Relaxed structures: Ti2Pt2Cu2InAl

In Ti2Pt2Cu2InAl, one Ti atom in 8 (14-fold site) was replaced by Nb, Hf or W. All runs used one cell of 32 atoms, in which the atoms and the lattice relaxed.

Ti2Pt2Cu2InAl (P-4m2), relaxed in PBEsol (our DFT code):
{"group": "P-4m2", "cell": {"a": 4.314, "c": 6.374}, "sites": [["Al", "1d", 0, 0, 0.5], ["Cu", "2g", 0, 0.5, 0.7314], ["In", "1b", 0.5, 0.5, 0], ["Pt", "2g", 0, 0.5, 0.2708], ["Ti", "1a", 0, 0, 0], ["Ti", "1c", 0.5, 0.5, 0.5]]}

Ti2Pt2Cu2InAl (P-4m2), relaxed in BEEF-vdW (VASP):
{"group": "P-4m2", "cell": {"a": 4.384, "c": 6.484}, "sites": [["Al", "1d", 0, 0, 0.5], ["Cu", "2g", 0, 0.5, 0.732], ["In", "1b", 0.5, 0.5, 0], ["Pt", "2g", 0, 0.5, 0.2727], ["Ti", "1a", 0, 0, 0], ["Ti", "1c", 0.5, 0.5, 0.5]]}

Ti2Pt2Cu2InAl (P-4m2), relaxed in HSE06 (our DFT code):
{"group": "P-4m2", "cell": {"a": 4.356, "c": 6.341}, "sites": [["Al", "1d", 0, 0, 0.5], ["Cu", "2g", 0, 0.5, 0.7311], ["In", "1b", 0.5, 0.5, 0], ["Pt", "2g", 0, 0.5, 0.2685], ["Ti", "1a", 0, 0, 0], ["Ti", "1c", 0.5, 0.5, 0.5]]}

Ti2Pt2Cu2InAl (P-4m2), relaxed in HISS (our DFT code):
{"group": "P-4m2", "cell": {"a": 4.343, "c": 6.313}, "sites": [["Al", "1d", 0, 0, 0.5], ["Cu", "2g", 0, 0.5, 0.731], ["In", "1b", 0.5, 0.5, 0], ["Pt", "2g", 0, 0.5, 0.2678], ["Ti", "1a", 0, 0, 0], ["Ti", "1c", 0.5, 0.5, 0.5]]}

Nb substituting for Ti (14-fold site) in Ti2Pt2Cu2InAl (P-4m2), 1 in 8, relaxed in r2SCAN (our DFT code):
{"group": "I-4m2", "cell": {"a": 8.675, "c": 12.849}, "sites": [["Al", "2c", 0, 0.5, 0.25], ["Al", "2d", 0, 0.5, 0.75], ["Al", "4e", 0, 0, 0.2489], ["Cu", "8i", 0, 0.2469, 0.3658], ["Cu", "8i", 0, 0.257, 0.8642], ["In", "8g", 0.2489, 0.2489, 0.5], ["Nb", "2a", 0, 0, 0], ["Pt", "8i", 0, 0.2497, 0.6362], ["Pt", "8i", 0, 0.2498, 0.1351], ["Ti", "2b", 0, 0, 0.5], ["Ti", "4f", 0, 0.5, 0.0009], ["Ti", "8h", 0.2489, 0.2511, 0.25]]}

Nb substituting for Ti (14-fold site) in Ti2Pt2Cu2InAl (P-4m2), 1 in 8, relaxed in PBEsol (our DFT code):
{"group": "I-4m2", "cell": {"a": 8.626, "c": 12.805}, "sites": [["Al", "2c", 0, 0.5, 0.25], ["Al", "2d", 0, 0.5, 0.75], ["Al", "4e", 0, 0, 0.2487], ["Cu", "8i", 0, 0.2466, 0.3661], ["Cu", "8i", 0, 0.2572, 0.8645], ["In", "8g", 0.249, 0.249, 0.5], ["Nb", "2a", 0, 0, 0], ["Pt", "8i", 0, 0.2497, 0.135], ["Pt", "8i", 0, 0.2498, 0.6361], ["Ti", "2b", 0, 0, 0.5], ["Ti", "4f", 0, 0.5, 0.0011], ["Ti", "8h", 0.2489, 0.2511, 0.25]]}

Nb substituting for Ti (14-fold site) in Ti2Pt2Cu2InAl (P-4m2), 1 in 8, relaxed in BEEF-vdW (VASP):
{"group": "I-4m2", "cell": {"a": 8.767, "c": 13.016}, "sites": [["Al", "2c", 0, 0.5, 0.25], ["Al", "2d", 0, 0.5, 0.75], ["Al", "4e", 0, 0, 0.249], ["Cu", "8i", 0, 0.2477, 0.3663], ["Cu", "8i", 0, 0.2559, 0.8649], ["In", "8g", 0.2492, 0.2492, 0.5], ["Nb", "2a", 0, 0, 0], ["Pt", "8i", 0, 0.2496, 0.136], ["Pt", "8i", 0, 0.2498, 0.6369], ["Ti", "2b", 0, 0, 0.5], ["Ti", "4f", 0, 0.5, 0.0007], ["Ti", "8h", 0.2491, 0.2509, 0.25]]}

Nb substituting for Ti (14-fold site) in Ti2Pt2Cu2InAl (P-4m2), 1 in 8, relaxed in HSE06 (our DFT code):
{"group": "I-4m2", "cell": {"a": 8.721, "c": 12.706}, "sites": [["Al", "2c", 0, 0.5, 0.25], ["Al", "2d", 0, 0.5, 0.75], ["Al", "4e", 0, 0, 0.2489], ["Cu", "8i", 0, 0.2469, 0.3662], ["Cu", "8i", 0, 0.2576, 0.8643], ["In", "8g", 0.2493, 0.2493, 0.5], ["Nb", "2a", 0, 0, 0], ["Pt", "8i", 0, 0.2496, 0.1341], ["Pt", "8i", 0, 0.2498, 0.6351], ["Ti", "2b", 0, 0, 0.5], ["Ti", "4f", 0, 0.5, 0.0011], ["Ti", "8h", 0.2491, 0.2509, 0.25]]}

Nb substituting for Ti (14-fold site) in Ti2Pt2Cu2InAl (P-4m2), 1 in 8, relaxed in HISS (our DFT code):
{"group": "I-4m2", "cell": {"a": 8.698, "c": 12.652}, "sites": [["Al", "2c", 0, 0.5, 0.25], ["Al", "2d", 0, 0.5, 0.75], ["Al", "4e", 0, 0, 0.249], ["Cu", "8i", 0, 0.2471, 0.3661], ["Cu", "8i", 0, 0.2577, 0.8641], ["In", "8g", 0.2492, 0.2492, 0.5], ["Nb", "2a", 0, 0, 0], ["Pt", "8i", 0, 0.2496, 0.1336], ["Pt", "8i", 0, 0.2499, 0.6348], ["Ti", "2b", 0, 0, 0.5], ["Ti", "4f", 0, 0.5, 0.001], ["Ti", "8h", 0.2491, 0.2509, 0.25]]}

Hf substituting for Ti (14-fold site) in Ti2Pt2Cu2InAl (P-4m2), 1 in 8, relaxed in r2SCAN (our DFT code):
{"group": "I-4m2", "cell": {"a": 8.723, "c": 12.778}, "sites": [["Al", "2c", 0, 0.5, 0.25], ["Al", "2d", 0, 0.5, 0.75], ["Al", "4e", 0, 0, 0.2498], ["Cu", "8i", 0, 0.2507, 0.3641], ["Cu", "8i", 0, 0.2573, 0.8638], ["Hf", "2a", 0, 0, 0], ["In", "8g", 0.2475, 0.2475, 0.5], ["Pt", "8i", 0, 0.2493, 0.6362], ["Pt", "8i", 0, 0.2527, 0.1359], ["Ti", "2b", 0, 0, 0.5], ["Ti", "4f", 0, 0.5, 0.0008], ["Ti", "8h", 0.2498, 0.2502, 0.25]]}

Hf substituting for Ti (14-fold site) in Ti2Pt2Cu2InAl (P-4m2), 1 in 8, relaxed in PBEsol (our DFT code):
{"group": "I-4m2", "cell": {"a": 8.678, "c": 12.727}, "sites": [["Al", "2c", 0, 0.5, 0.25], ["Al", "2d", 0, 0.5, 0.75], ["Al", "4e", 0, 0, 0.2499], ["Cu", "8i", 0, 0.2508, 0.3644], ["Cu", "8i", 0, 0.2571, 0.8642], ["Hf", "2a", 0, 0, 0], ["In", "8g", 0.2475, 0.2475, 0.5], ["Pt", "8i", 0, 0.2496, 0.6362], ["Pt", "8i", 0, 0.2526, 0.1358], ["Ti", "2b", 0, 0, 0.5], ["Ti", "4f", 0, 0.5, 0.0007], ["Ti", "8h", 0.2498, 0.2502, 0.25]]}

Hf substituting for Ti (14-fold site) in Ti2Pt2Cu2InAl (P-4m2), 1 in 8, relaxed in BEEF-vdW (VASP):
{"group": "I-4m2", "cell": {"a": 8.818, "c": 12.938}, "sites": [["Al", "2c", 0, 0.5, 0.25], ["Al", "2d", 0, 0.5, 0.75], ["Al", "4e", 0, 0, 0.2498], ["Cu", "8i", 0, 0.2506, 0.3647], ["Cu", "8i", 0, 0.2565, 0.8647], ["Hf", "2a", 0, 0, 0], ["In", "8g", 0.2474, 0.2474, 0.5], ["Pt", "8i", 0, 0.2494, 0.6371], ["Pt", "8i", 0, 0.2518, 0.1364], ["Ti", "2b", 0, 0, 0.5], ["Ti", "4f", 0, 0.5, 0.0008], ["Ti", "8h", 0.2499, 0.2501, 0.25]]}

Hf substituting for Ti (14-fold site) in Ti2Pt2Cu2InAl (P-4m2), 1 in 8, relaxed in HSE06 (our DFT code):
{"group": "I-4m2", "cell": {"a": 8.753, "c": 12.695}, "sites": [["Al", "2c", 0, 0.5, 0.25], ["Al", "2d", 0, 0.5, 0.75], ["Al", "4e", 0, 0, 0.2494], ["Cu", "8i", 0, 0.2492, 0.3647], ["Cu", "8i", 0, 0.2594, 0.8635], ["Hf", "2a", 0, 0, 0], ["In", "8g", 0.2481, 0.2481, 0.5], ["Pt", "8i", 0, 0.2489, 0.6348], ["Pt", "8i", 0, 0.2539, 0.1351], ["Ti", "2b", 0, 0, 0.5], ["Ti", "4f", 0, 0.5, 0.0017], ["Ti", "8h", 0.2495, 0.2505, 0.25]]}

Hf substituting for Ti (14-fold site) in Ti2Pt2Cu2InAl (P-4m2), 1 in 8, relaxed in HISS (our DFT code):
{"group": "I-4m2", "cell": {"a": 8.726, "c": 12.65}, "sites": [["Al", "2c", 0, 0.5, 0.25], ["Al", "2d", 0, 0.5, 0.75], ["Al", "4e", 0, 0, 0.2489], ["Cu", "8i", 0, 0.2479, 0.3649], ["Cu", "8i", 0, 0.2606, 0.8635], ["Hf", "2a", 0, 0, 0], ["In", "8g", 0.2485, 0.2485, 0.5], ["Pt", "8i", 0, 0.2485, 0.6345], ["Pt", "8i", 0, 0.2546, 0.1349], ["Ti", "2b", 0, 0, 0.5], ["Ti", "4f", 0, 0.5, 0.0021], ["Ti", "8h", 0.2494, 0.2506, 0.25]]}

W substituting for Ti (14-fold site) in Ti2Pt2Cu2InAl (P-4m2), 1 in 8, relaxed in r2SCAN (our DFT code):
32
Lattice="0 8.6632 0 -8.6649 0 0 4.3324 4.3316 6.4112" pbc="T T T"
Ti -0.006 4.33 0.031
Ti -4.338 8.661 0.022
Pt -0.006 2.093 1.725
Cu -6.387 4.33 1.707
Cu -2.29 4.33 1.707
Pt -0.006 6.566 1.725
Cu -6.587 8.661 1.72
Cu -2.09 8.661 1.72
Pt -4.338 2.199 1.751
Pt -4.338 6.46 1.751
Al -0.006 4.33 3.141
Al -4.338 8.661 3.134
Ti -2.163 2.174 3.202
Ti 2.151 2.174 3.202
Ti -2.163 6.485 3.202
Ti 2.151 6.485 3.202
Al -4.338 4.33 3.277
Al -0.006 8.661 3.28
Pt -2.16 4.33 4.679
Pt 2.148 4.33 4.679
Cu -0.006 6.433 4.701
Cu -4.338 6.6 4.691
Pt -2.212 8.661 4.654
Pt 2.2 8.661 4.654
Cu -4.338 10.722 4.691
Cu -0.006 10.889 4.701
W -4.338 4.33 6.37
In -2.168 6.502 6.407
In 2.156 6.502 6.407
Ti -0.006 8.661 6.376
In -2.168 10.821 6.407
In 2.156 10.821 6.407

W substituting for Ti (14-fold site) in Ti2Pt2Cu2InAl (P-4m2), 1 in 8, relaxed in PBEsol (our DFT code):
32
Lattice="0 8.6401 0 -8.6408 0 0 4.3204 4.32 6.3616" pbc="T T T"
Ti -4.326 8.638 0.041
Ti -0.006 4.318 0.052
Pt -0.006 2.059 1.704
Pt -4.326 2.222 1.735
Cu -6.318 4.318 1.701
Cu -2.334 4.318 1.701
Pt -4.326 6.414 1.735
Pt -0.006 6.577 1.704
Cu -6.622 8.638 1.716
Cu -2.031 8.638 1.716
Al -0.006 4.318 3.071
Al -4.326 8.638 3.062
Ti -2.157 2.169 3.176
Ti 2.145 2.169 3.176
Ti -2.157 6.467 3.176
Ti 2.145 6.467 3.176
Al -4.326 4.318 3.302
Al -0.006 8.638 3.304
Pt -2.122 4.318 4.648
Pt 2.11 4.318 4.648
Cu -4.326 6.642 4.649
Pt -2.233 8.638 4.621
Pt 2.221 8.638 4.621
Cu -4.326 10.635 4.649
Cu -0.006 6.356 4.659
Cu -0.006 10.92 4.659
W -4.326 4.318 6.293
Ti -0.006 8.638 6.307
In -2.16 6.487 6.357
In 2.149 6.487 6.357
In -2.16 10.789 6.357
In 2.149 10.789 6.357
